Relaxed structures: PtSe2

In a sheet of PtSe2, one Se atom in 24 was replaced by P, S or Cl. All runs used one cell of 36 atoms, in which the atoms and the in-plane lattice relaxed.

P substituting for Se in a sheet of PtSe2, 1 in 24, relaxed in PBEsol (VASP):
36
Lattice="0 12.8331 0 -11.1138 -6.4166 0 0 0 15.5595" pbc="T T F"
Se -7.414 -4.27 6.48
Se -9.257 -1.077 6.48
Se -5.55 -1.065 6.466
Se -7.409 2.139 6.456
Se -3.7 2.146 6.48
Se -9.27 5.347 6.48
Se -1.857 5.34 6.48
Se -5.564 5.351 6.466
Se 0 8.547 6.466
Se -3.705 8.555 6.456
Se -1.844 11.764 6.48
P 0 2.139 6.839
Pt -9.269 -3.213 7.781
Pt -5.552 -3.205 7.76
Pt -7.404 0.003 7.76
Pt -3.706 -0.001 7.766
Pt 0 0.009 7.781
Pt -9.262 3.203 7.76
Pt -5.562 3.211 7.76
Pt -1.845 3.204 7.781
Pt -7.408 6.416 7.766
Pt -3.709 6.419 7.76
Pt 0 6.418 7.766
Pt -1.852 9.619 7.76
Se -7.351 -2.105 9.096
Se -9.257 1.066 9.053
Se -5.557 1.075 9.053
Se -1.861 1.064 9.077
Se -7.414 4.275 9.053
Se -3.763 4.312 9.096
Se 0 4.288 9.077
Se -9.253 7.481 9.077
Se -5.557 7.492 9.053
Se -1.857 7.483 9.053
Se 0 10.627 9.096
Se -3.7 10.692 9.053

S substituting for Se in a sheet of PtSe2, 1 in 24, relaxed in PBEsol (VASP):
36
Lattice="0 12.7934 0 -11.0794 -6.3967 0 0 0 15.5595" pbc="T T F"
Se -7.413 -4.267 6.48
Se -9.249 -1.088 6.48
Se -5.539 -1.066 6.466
Se -1.835 -1.041 6.48
Se -7.386 2.132 6.464
Se -3.666 2.13 6.48
Se -5.541 5.331 6.466
Se -1.831 5.309 6.48
Se -9.244 5.355 6.48
Se -3.693 8.529 6.464
Se 0 8.528 6.466
S 0 2.132 6.655
Pt -9.262 -3.215 7.8
Pt -5.547 -3.202 7.763
Pt -7.393 -0.004 7.763
Pt -3.694 -0.001 7.779
Pt 0 0.033 7.8
Pt -9.234 3.206 7.763
Pt -5.533 3.195 7.763
Pt -1.818 3.182 7.8
Pt -7.385 6.396 7.779
Pt -3.687 6.392 7.763
Pt 0 6.398 7.779
Pt -1.846 9.603 7.763
Se -7.396 -2.138 9.057
Se -9.23 1.074 9.065
Se -5.548 1.065 9.065
Se -1.862 1.057 9.112
Se -7.381 4.258 9.065
Se -3.683 4.259 9.057
Se 0 4.282 9.112
Se -9.217 7.454 9.112
Se -5.531 7.461 9.065
Se -1.85 7.471 9.065
Se -3.699 10.654 9.065
Se 0 10.673 9.057

Cl substituting for Se in a sheet of PtSe2, 1 in 24, relaxed in PBEsol (VASP):
36
Lattice="0 12.8142 0 -11.0974 -6.4071 0 0 0 15.5595" pbc="T T F"
Cl 0 2.136 6.437
Se -9.244 -1.057 6.473
Se -5.556 -1.072 6.486
Se -7.398 2.136 6.514
Se -3.711 2.133 6.473
Se -9.24 5.331 6.473
Se -5.542 5.335 6.486
Se -1.853 5.35 6.473
Se -7.387 8.54 6.473
Se -3.699 8.543 6.514
Se 0 8.551 6.486
Se -1.857 11.738 6.473
Pt -9.219 -3.187 7.767
Pt -5.557 -3.201 7.795
Pt -7.401 -0.009 7.795
Pt -3.702 -0.002 7.773
Pt -9.254 3.21 7.795
Pt -5.54 3.206 7.795
Pt -1.878 3.22 7.767
Pt -7.396 6.406 7.773
Pt -3.697 6.398 7.795
Pt 0 6.41 7.773
Pt -1.843 9.617 7.795
Pt 0 12.781 7.767
Se -9.251 -5.337 9.057
Se -7.421 -2.149 9.073
Se -3.703 -2.125 9.088
Se -9.259 1.066 9.088
Se -5.541 1.059 9.088
Se -1.846 1.07 9.057
Se -7.394 4.283 9.088
Se -3.676 4.258 9.073
Se 0 4.268 9.057
Se -5.556 7.466 9.088
Se -1.838 7.473 9.088
Se 0 10.705 9.073
